Relaxed structures: Ga3Al2P5

Films of Ga3Al2P5 with (11-20) faces were cut to different thicknesses. Each has the bulk's composition, and bare surfaces. Indices refer to the conventional cell of the ordered crystal (R3m). On the cubic axes of the simpler crystal in which Al and Ga aren't told apart, (11-20) is of the type {110}. The in-plane lattice was held at the bulk's, and all atoms relaxed.

Ga3Al2P5 (R3m), relaxed in PBE (VASP):
{"group": "R3m", "cell": {"a": 3.893, "c": 47.658}, "sites": [["Al", "3a", 0, 0, 0.2], ["Al", "3a", 0, 0, 0.6], ["Ga", "3a", 0, 0, 0], ["Ga", "3a", 0, 0, 0.4], ["Ga", "3a", 0, 0, 0.8], ["P", "3a", 0, 0, 0.1501], ["P", "3a", 0, 0, 0.35], ["P", "3a", 0, 0, 0.55], ["P", "3a", 0, 0, 0.75], ["P", "3a", 0, 0, 0.9499]]}

The (11-20) surface of Ga3Al2P5 (R3m), 3.9 Å film, relaxed in PBE (VASP):
20
Lattice="16.0441 0 0 -0.9448 6.6769 0 0 0 14.9466" pbc="T T F"
P 10.535 0.163 6.311
P 3.928 1.504 6.304
P 13.339 2.884 6.307
P 6.772 4.148 6.306
P 0.135 5.547 6.309
Al 12.572 0.869 7.222
Ga 6.009 2.112 7.196
Ga 15.414 3.515 7.194
Al 8.82 4.822 7.222
Ga 2.22 6.15 7.197
Al 9.293 1.484 7.725
Ga 2.693 2.812 7.75
Al 12.1 4.208 7.725
Ga 15.887 0.176 7.753
Ga 5.537 5.451 7.751
P 7.244 0.81 8.64
P 0.607 2.208 8.637
P 10.062 3.502 8.636
P 3.455 4.843 8.642
P 12.867 6.222 8.64

The (11-20) surface of Ga3Al2P5 (R3m), 5.8 Å film, relaxed in PBE (VASP):
30
Lattice="16.0441 0 0 -0.9448 6.6769 0 0 0 16.8933" pbc="T T F"
P 10.38 0.334 6.317
P 3.773 1.673 6.288
P 13.2 3.006 6.316
P 6.605 4.346 6.29
P -0.005 5.682 6.292
Ga 6.003 2.149 6.837
Ga 2.227 6.152 6.843
Al 12.59 0.821 6.876
Ga 15.428 3.488 6.851
Al 8.819 4.827 6.863
P 7.216 0.872 8.447
Al 9.599 1.162 8.447
P 0.608 2.201 8.447
Ga 2.998 2.503 8.447
P 10.027 3.533 8.447
Al 12.414 3.832 8.447
P 3.439 4.87 8.447
Ga 5.83 5.183 8.447
P 12.862 6.199 8.447
Ga -0.788 6.513 8.447
Al 12.59 0.821 10.017
Ga 15.428 3.488 10.042
Al 8.819 4.827 10.031
Ga 6.003 2.149 10.057
Ga 2.227 6.152 10.051
P 10.38 0.334 10.577
P 3.773 1.673 10.605
P 13.2 3.006 10.577
P 6.605 4.346 10.603
P -0.005 5.682 10.601

The (11-20) surface of Ga3Al2P5 (R3m), 7.8 Å film, relaxed in PBE (VASP):
40
Lattice="16.0441 0 0 -0.9448 6.6769 0 0 0 18.8399" pbc="T T F"
P 10.379 0.333 6.298
P 3.771 1.675 6.277
P 13.201 3.007 6.299
P 6.601 4.347 6.28
P -0.011 5.683 6.286
Ga 5.965 2.188 6.936
Ga 15.393 3.526 6.949
Ga 2.187 6.193 6.94
Al 12.548 0.866 6.977
Al 8.777 4.87 6.969
Al 9.538 1.23 8.323
Ga 2.931 2.572 8.33
Al 12.362 3.901 8.33
Ga 5.76 5.248 8.329
Ga -0.853 6.579 8.338
P 7.176 0.912 8.49
P 0.565 2.243 8.489
P 9.994 3.575 8.497
P 3.395 4.914 8.491
P 12.82 6.244 8.498
P 10.466 0.237 10.343
P 3.868 1.576 10.349
P 13.293 2.906 10.342
P 6.704 4.251 10.35
P 0.093 5.581 10.351
Al 12.834 0.562 10.51
Ga 6.232 1.909 10.511
Ga -0.38 3.241 10.502
Al 9.066 4.568 10.516
Ga 2.458 5.911 10.509
Ga 15.865 0.187 11.891
Al 9.249 1.532 11.871
Ga 2.659 2.854 11.9
Al 12.076 4.204 11.863
Ga 5.492 5.526 11.904
P 9.907 3.672 12.542
P 12.729 6.346 12.541
P 7.074 1.009 12.56
P 0.461 2.344 12.554
P 3.298 5.013 12.563
